LiZnGa2 (P2/m)

LiZnGa2 was modelled from LiCdGa2 (P2/m; itself made from LiSn by substitution) by replacing Cd by Zn.

Structure relaxed by r2SCAN in the program VASP. Relaxed separately: the machine-learned potential MACE-MPA-0.

Computing times, on virtual CPUs of a shared server
Method | k-points | One run
r2SCAN (VASP) | 6×5×4 | not given
r2SCAN (GPAW) | 6×5×4 | 3.9 min on 4 CPUs
SCAN (GPAW) | 6×5×4 | 4.7 min on 6 CPUs
MACE-MPA-0 | n/a | under 1 s on 1 CPU
One run is the wall time to compute the 12-atom cell from scratch, at fixed geometry with those k-points, plus any analysis of its bands, orbitals and charges, which differs between methods.

The density of states is a broadened average over interpolated bands, and can be 20% or more from the value at the Fermi level itself.

The crystal is monoclinic (P2/m). Its primitive cell in fractional coordinates:
a, b, c = 4.583, 5.627, 7.348 Å; α, β, γ = 90°, 100.97°, 90°
Li 0.7212 0 0.6638
Li 0.5 0 0
Li 0.2788 0 0.3362
Ga 0.7881 0.7512 0.335
Ga 0.2119 0.7512 0.665
Ga 0 0.7508 0
Ga 0.7881 0.2488 0.335
Ga 0.2119 0.2488 0.665
Ga 0 0.2492 0
Zn 0.7077 0.5 0.6676
Zn 0.5 0.5 0
Zn 0.2923 0.5 0.3324

Property | r2SCAN | MACE-MPA-0
Formation energy (eV/atom) | −0.132 | −0.160
Volume per atom (Å³) | 15.50 | 16.00
Bulk modulus (GPa) | n/a | 48
Density of states within 0.4 eV of E_F (states/eV per atom) | 0.25 | n/a

It has no band gap in r2SCAN, and the states at the Fermi level are mainly Ga p and Ga s.

At 0 K, MACE-MPA-0 finds no imaginary vibration in a supercell of 48 atoms.